Relaxed structures: CaZn2Sb2

In CaZn2Sb2, one Zn atom in 12 was replaced by Al, Cu or In. All runs used one cell of 30 atoms, in which the atoms and the lattice relaxed.

CaZn2Sb2 (P-3m1), relaxed in r2SCAN:
{"group": "P-3m1", "cell": {"a": 4.441, "c": 7.461}, "sites": [["Ca", "1a", 0, 0, 0], ["Sb", "2d", "1/3", "2/3", 0.7411], ["Zn", "2d", "1/3", "2/3", 0.3678]]}

Al substituting for Zn in CaZn2Sb2 (P-3m1), 1 in 12, relaxed in r2SCAN:
{"group": "P31m", "cell": {"a": 7.752, "c": 14.773}, "sites": [["Al", "1a", 0, 0, 0.3147], ["Ca", "3c", 0, 0.335, 0.999], ["Ca", "3c", 0, 0.3363, 0.5031], ["Sb", "1a", 0, 0, 0.1317], ["Sb", "1a", 0, 0, 0.629], ["Sb", "2b", "1/3", "2/3", 0.1289], ["Sb", "2b", "1/3", "2/3", 0.6312], ["Sb", "3c", 0, 0.6677, 0.8709], ["Sb", "3c", 0, 0.6684, 0.3701], ["Zn", "1a", 0, 0, 0.817], ["Zn", "2b", "1/3", "2/3", 0.3149], ["Zn", "2b", "1/3", "2/3", 0.8193], ["Zn", "3c", 0, 0.6616, 0.1802], ["Zn", "3c", 0, 0.6677, 0.6831]]}

Cu substituting for Zn in CaZn2Sb2 (P-3m1), 1 in 12, relaxed in r2SCAN:
{"group": "P31m", "cell": {"a": 7.659, "c": 14.912}, "sites": [["Ca", "3c", 0, 0.334, 0.4966], ["Ca", "3c", 0, 0.335, 0.0018], ["Cu", "1a", 0, 0, 0.3091], ["Sb", "1a", 0, 0, 0.1263], ["Sb", "1a", 0, 0, 0.6286], ["Sb", "2b", "1/3", "2/3", 0.1327], ["Sb", "2b", "1/3", "2/3", 0.6283], ["Sb", "3c", 0, 0.6668, 0.8705], ["Sb", "3c", 0, 0.6745, 0.3694], ["Zn", "1a", 0, 0, 0.8148], ["Zn", "2b", "1/3", "2/3", 0.3206], ["Zn", "2b", "1/3", "2/3", 0.8151], ["Zn", "3c", 0, 0.6666, 0.6837], ["Zn", "3c", 0, 0.6734, 0.1872]]}

Cu substituting for Zn in CaZn2Sb2 (P-3m1), 1 in 12, relaxed in PBE:
{"group": "P31m", "cell": {"a": 7.73, "c": 14.972}, "sites": [["Ca", "3c", 0, 0.6639, 0.998], ["Ca", "3c", 0, 0.6649, 0.5035], ["Cu", "1a", 0, 0, 0.6924], ["Sb", "1a", 0, 0, 0.373], ["Sb", "1a", 0, 0, 0.8758], ["Sb", "2b", "1/3", "2/3", 0.3727], ["Sb", "2b", "1/3", "2/3", 0.8677], ["Sb", "3c", 0, 0.3239, 0.6297], ["Sb", "3c", 0, 0.3328, 0.1284], ["Zn", "1a", 0, 0, 0.1855], ["Zn", "2b", "1/3", "2/3", 0.1846], ["Zn", "2b", "1/3", "2/3", 0.678], ["Zn", "3c", 0, 0.326, 0.8131], ["Zn", "3c", 0, 0.3331, 0.3164]]}

In substituting for Zn in CaZn2Sb2 (P-3m1), 1 in 12, relaxed in r2SCAN:
{"group": "P31m", "cell": {"a": 7.788, "c": 14.836}, "sites": [["Ca", "3c", 0, 0.3285, 0.5049], ["Ca", "3c", 0, 0.334, 0.998], ["In", "1a", 0, 0, 0.3227], ["Sb", "1a", 0, 0, 0.1288], ["Sb", "1a", 0, 0, 0.6319], ["Sb", "2b", "1/3", "2/3", 0.1262], ["Sb", "2b", "1/3", "2/3", 0.6309], ["Sb", "3c", 0, 0.6455, 0.3719], ["Sb", "3c", 0, 0.6668, 0.8702], ["Zn", "1a", 0, 0, 0.82], ["Zn", "2b", "1/3", "2/3", 0.3108], ["Zn", "2b", "1/3", "2/3", 0.8178], ["Zn", "3c", 0, 0.6601, 0.1801], ["Zn", "3c", 0, 0.6656, 0.6834]]}

In substituting for Zn in CaZn2Sb2 (P-3m1), 1 in 12, relaxed in PBE:
{"group": "P31m", "cell": {"a": 7.863, "c": 14.896}, "sites": [["Ca", "3c", 0, 0.3275, 0.505], ["Ca", "3c", 0, 0.3342, 0.9979], ["In", "1a", 0, 0, 0.323], ["Sb", "1a", 0, 0, 0.1274], ["Sb", "1a", 0, 0, 0.6314], ["Sb", "2b", "1/3", "2/3", 0.1249], ["Sb", "2b", "1/3", "2/3", 0.6299], ["Sb", "3c", 0, 0.645, 0.3731], ["Sb", "3c", 0, 0.6667, 0.8712], ["Zn", "1a", 0, 0, 0.821], ["Zn", "2b", "1/3", "2/3", 0.3106], ["Zn", "2b", "1/3", "2/3", 0.818], ["Zn", "3c", 0, 0.6606, 0.1798], ["Zn", "3c", 0, 0.6654, 0.683]]}
